ZrP2S6 (Fdd2)

ZrP2S6 was modelled from TiP2S6 (Fdd2) by replacing Ti by Zr.

Method
Structure relaxed by PBEsol in the program GPAW. Relaxed separately: the machine-learned potential PET-MAD-S 1.6.

Computing times, on virtual CPUs of a shared server
Method | k-points | One run
PBEsol (GPAW) | 3×3×3 | 5.9 min on 6 CPUs
PET-MAD-S 1.6 | n/a | under 1 s on 1 CPU
One run is the wall time to compute the 18-atom cell from scratch, at fixed geometry with those k-points, plus any analysis of its bands, orbitals and charges, which differs between methods.

The formation energy's elemental references include orthorhombic P and the S8 molecule.

Structure
data_ZrP2S6
_symmetry_space_group_name_H-M 'Fdd2'
_symmetry_Int_Tables_number 43
_cell_length_a 7.831
_cell_length_b 11.527
_cell_length_c 21.839
_cell_angle_alpha 90
_cell_angle_beta 90
_cell_angle_gamma 90
loop_
_atom_site_label
_atom_site_fract_x
_atom_site_fract_y
_atom_site_fract_z
P1 0.1087 0.0632 0.5622
S1 0.0064 0.2243 0.5725
S2 0.2279 0.0302 0.4809
S3 0.0177 0.2197 0.3833
Zr1 0 0 0.3996

Zr has 6 S at 2.54 to 2.56 Å.

Stability
At 0 K, PET-MAD-S 1.6 finds no imaginary vibration in a supercell of 36 atoms.

Properties
Band gap (eV): PBEsol gives 2.00
Formation energy (eV/atom): PBEsol gives −0.695, PET-MAD-S 1.6 gives −0.837
Volume per atom (Å³): PBEsol gives 27.38, PET-MAD-S 1.6 gives 27.99
Bulk modulus (GPa): PET-MAD-S 1.6 gives 11

In PBEsol the gap is nearly direct; the valence edge is mainly S p; the conduction edge is mainly Zr d.

Experiment
A sample of this composition has been made, with a cell that fits P42/m (Simon et al., 1982).